Relaxed structures: TiO2

One point defect at a time was put into TiO2: O vacancy; Ti vacancy. The perfect cell has 27 atoms. Its lattice was held, and the atoms relaxed.

A neutral O vacancy in TiO2 (P6422), 27-atom cell, relaxed in PBEsol (VASP):
{"group": "C2", "cell": {"a": 13.789, "b": 9.895, "c": 8.486, "beta": 113.21}, "sites": [["O", "2b", 0, 0.1679, 0.5], ["O", "4c", 0.0012, 0.497, 0.1808], ["O", "4c", 0.0521, 0.7802, 0.3087], ["O", "4c", 0.1146, 0.286, 0.0726], ["O", "4c", 0.1485, 0.9957, 0.164], ["O", "4c", 0.1694, 0.1078, 0.8479], ["O", "4c", 0.1697, 0.6661, 0.7969], ["O", "4c", 0.1803, 0.9982, 0.5269], ["O", "4c", 0.2178, 0.2851, 0.6093], ["Ti", "2a", 0, 0.3956, 0], ["Ti", "4c", 0.0291, 0.6344, 0.7038], ["Ti", "4c", 0.1405, 0.1403, 0.6223], ["Ti", "4c", 0.1658, 0.889, 0.3474], ["Ti", "4c", 0.1912, 0.1377, 0.0708]]}

A neutral Ti vacancy in TiO2 (P6422), 27-atom cell, spin-polarized, relaxed in PBEsol (VASP):
{"group": "C2", "cell": {"a": 13.789, "b": 9.895, "c": 8.486, "beta": 113.21}, "sites": [["O", "2b", 0, 0.294, 0.5], ["O", "2b", 0, 0.854, 0.5], ["O", "4c", 0.0396, 0.4524, 0.2436], ["O", "4c", 0.0436, 0.8849, 0.0711], ["O", "4c", 0.0492, 0.1755, 0.8165], ["O", "4c", 0.1569, 0.6557, 0.5011], ["O", "4c", 0.1596, 0.7772, 0.8337], ["O", "4c", 0.166, 0.6517, 0.1549], ["O", "4c", 0.2013, 0.3799, 0.8268], ["O", "4c", 0.2267, 0.9349, 0.5974], ["Ti", "4c", 0.0557, 0.329, 0.7313], ["Ti", "4c", 0.137, 0.8051, 0.608], ["Ti", "4c", 0.1592, 0.5466, 0.3285], ["Ti", "4c", 0.1755, 0.8053, 0.0512]]}
